Relaxed structures: NiCuAl2

Biaxial strain was applied to NiCuAl2 in the (001) plane. Positive strain is tensile. The atoms and the rest of the lattice relaxed, so that the only stress is the imposed one.

NiCuAl2 (P4/mmm), -2% biaxial strain in the (001) plane, relaxed in PBE (VASP):
{"group": "P4/mmm", "cell": {"a": 2.869, "c": 6.083}, "sites": [["Al", "2g", 0, 0, 0.2378], ["Cu", "1d", 0.5, 0.5, 0.5], ["Ni", "1c", 0.5, 0.5, 0]]}

NiCuAl2 (P4/mmm), -1% biaxial strain in the (001) plane, relaxed in PBE (VASP):
{"group": "P4/mmm", "cell": {"a": 2.898, "c": 6.001}, "sites": [["Al", "2g", 0, 0, 0.2382], ["Cu", "1d", 0.5, 0.5, 0.5], ["Ni", "1c", 0.5, 0.5, 0]]}

NiCuAl2 (P4/mmm), +1% biaxial strain in the (001) plane, relaxed in PBE (VASP):
{"group": "P4/mmm", "cell": {"a": 2.957, "c": 5.841}, "sites": [["Al", "2g", 0, 0, 0.239], ["Cu", "1d", 0.5, 0.5, 0.5], ["Ni", "1c", 0.5, 0.5, 0]]}

NiCuAl2 (P4/mmm), +2% biaxial strain in the (001) plane, relaxed in PBE (VASP):
{"group": "P4/mmm", "cell": {"a": 2.986, "c": 5.763}, "sites": [["Al", "2g", 0, 0, 0.2393], ["Cu", "1d", 0.5, 0.5, 0.5], ["Ni", "1c", 0.5, 0.5, 0]]}

NiCuAl2 (P4/mmm), +2% biaxial strain in the (001) plane, other dimensions held, relaxed in PBE (VASP):
{"group": "P4/mmm", "cell": {"a": 2.986, "c": 5.919}, "sites": [["Al", "2g", 0, 0, 0.2381], ["Cu", "1d", 0.5, 0.5, 0.5], ["Ni", "1c", 0.5, 0.5, 0]]}
